Relaxed structures: Sr2CaSnTe4

In Sr2CaSnTe4, every Sr atom was replaced by Ba or Pb. Each began in the structure of Sr2CaSnTe4, and the atoms and the lattice relaxed within its symmetry.

Sr2CaSnTe4 (P2/m), relaxed in PBEsol (our DFT code):
{"group": "P2/m", "cell": {"a": 7.917, "b": 4.564, "c": 7.933, "beta": 109.38}, "sites": [["Ca", "1e", 0.5, 0.5, 0], ["Sn", "1g", 0.5, 0, 0.5], ["Sr", "1a", 0, 0, 0], ["Sr", "1f", 0, 0.5, 0.5], ["Te", "2m", 0.263, 0, 0.7547], ["Te", "2n", 0.2624, 0.5, 0.2531]]}

Sr2CaSnTe4 (P2/m), relaxed in AM05 (VASP):
{"group": "P2/m", "cell": {"a": 7.956, "b": 4.588, "c": 7.973, "beta": 109.39}, "sites": [["Ca", "1e", 0.5, 0.5, 0], ["Sn", "1g", 0.5, 0, 0.5], ["Sr", "1a", 0, 0, 0], ["Sr", "1f", 0, 0.5, 0.5], ["Te", "2m", 0.2633, 0, 0.7545], ["Te", "2n", 0.2629, 0.5, 0.2536]]}

Ba2CaSnTe4 (P2/m), relaxed in PBEsol (our DFT code):
{"group": "P2/m", "cell": {"a": 8.113, "b": 4.676, "c": 8.137, "beta": 109.32}, "sites": [["Ba", "1a", 0, 0, 0], ["Ba", "1f", 0, 0.5, 0.5], ["Ca", "1e", 0.5, 0.5, 0], ["Sn", "1g", 0.5, 0, 0.5], ["Te", "2m", 0.2754, 0, 0.7591], ["Te", "2n", 0.2746, 0.5, 0.2569]]}

Ba2CaSnTe4 (P2/m), relaxed in AM05 (VASP):
{"group": "P2/m", "cell": {"a": 8.151, "b": 4.701, "c": 8.178, "beta": 109.34}, "sites": [["Ba", "1a", 0, 0, 0], ["Ba", "1f", 0, 0.5, 0.5], ["Ca", "1e", 0.5, 0.5, 0], ["Sn", "1g", 0.5, 0, 0.5], ["Te", "2m", 0.2753, 0, 0.7588], ["Te", "2n", 0.2747, 0.5, 0.2572]]}

Pb2CaSnTe4 (P2/m), relaxed in AM05 (VASP):
{"group": "P2/m", "cell": {"a": 7.845, "b": 4.518, "c": 7.855, "beta": 109.46}, "sites": [["Ca", "1e", 0.5, 0.5, 0], ["Pb", "1a", 0, 0, 0], ["Pb", "1f", 0, 0.5, 0.5], ["Sn", "1g", 0.5, 0, 0.5], ["Te", "2m", 0.2584, 0, 0.7522], ["Te", "2n", 0.2582, 0.5, 0.2533]]}

Ba2CaSnTe4 (P2/m), held on the lattice of Sr2CaSnTe4, relaxed in PBEsol (our DFT code):
{"group": "P2/m", "cell": {"a": 7.917, "b": 4.564, "c": 7.933, "beta": 109.38}, "sites": [["Ba", "1a", 0, 0, 0], ["Ba", "1f", 0, 0.5, 0.5], ["Ca", "1e", 0.5, 0.5, 0], ["Sn", "1g", 0.5, 0, 0.5], ["Te", "2m", 0.2763, 0, 0.7598], ["Te", "2n", 0.2751, 0.5, 0.2566]]}

Ba2CaSnTe4 (P2/m), held on the lattice of Sr2CaSnTe4, relaxed in AM05 (VASP):
{"group": "P2/m", "cell": {"a": 7.956, "b": 4.588, "c": 7.973, "beta": 109.39}, "sites": [["Ba", "1a", 0, 0, 0], ["Ba", "1f", 0, 0.5, 0.5], ["Ca", "1e", 0.5, 0.5, 0], ["Sn", "1g", 0.5, 0, 0.5], ["Te", "2m", 0.2761, 0, 0.7595], ["Te", "2n", 0.2752, 0.5, 0.2569]]}

Ba2CaSnTe4 (P2/m), held on the lattice of Sr2CaSnTe4, relaxed in r2SCAN (our DFT code):
{"group": "P2/m", "cell": {"a": 8.03, "b": 4.632, "c": 8.046, "beta": 109.41}, "sites": [["Ba", "1a", 0, 0, 0], ["Ba", "1f", 0, 0.5, 0.5], ["Ca", "1e", 0.5, 0.5, 0], ["Sn", "1g", 0.5, 0, 0.5], ["Te", "2m", 0.2762, 0, 0.7598], ["Te", "2n", 0.2752, 0.5, 0.2566]]}
